Computed properties of CuGaSnSiO6 (R3)

This crystal was modelled from CuGaSn2O6 (R3; itself made from CdSnO3 by substitution) by replacing 50% of the Sn by Si in an ordered pattern.

The geometry is from r2SCAN (VASP, 520 eV cutoff) under symmetry constraints. Single-point runs followed with the hybrid HSE06 (VASP). Values from PBEsol (VASP) and the machine-learned potential MACE-MPA-0 follow a separate relaxation.

Computing times, on virtual CPUs of a shared Intel Xeon server
Method | k-points | One run
r2SCAN (VASP) | 8×8×8 | 3.2 min on 8 CPUs
PBEsol (VASP) | 8×8×8 | 3 min on 2 CPUs
LAK (VASP) | 8×8×8 | 9.5 min on 4 CPUs
HSE06 (VASP) | 4×4×4 | 11 min on 16 CPUs
MACE-MPA-0 | n/a | under 1 s on 1 CPU
One run is the wall time to compute the 10-atom cell from scratch, at fixed geometry with those k-points, plus any analysis of its bands, orbitals and charges, which differs between methods.

The density of states is a broadened average over interpolated bands, and can be 20% or more from the value at the Fermi level itself.

Property | Method and value
Band gap (eV) | r2SCAN gives 0.11, HSE06 gives 1.53, PBEsol gives 0.00
Formation energy (eV/atom) | r2SCAN gives −1.893, PBEsol gives −1.791, MACE-MPA-0 gives −1.809
Volume per atom (Å³) | r2SCAN gives 10.16, PBEsol gives 10.19, MACE-MPA-0 gives 10.64
Bulk modulus (GPa) | MACE-MPA-0 gives 169
Density of states within 0.4 eV of E_F (states/eV per atom) | PBEsol gives 0.45

At 0 K, MACE-MPA-0 finds no imaginary vibration in a supercell of 80 atoms.

{"space_group": "R3 (No. 146, hexagonal axes)", "abc_angstrom": [5.092, 5.092, 13.574], "angles": [90, 90, 120], "sites": [["O", "9b", 0.3018, 0.3057, 0.0949], ["O", "9b", 0.284, 0.0243, 0.2486], ["Cu", "3a", 0, 0, 0.6032], ["Ga", "3a", 0, 0, 0.3622], ["Si", "3a", 0, 0, 0.1611], ["Sn", "3a", 0, 0, 0.8432]]}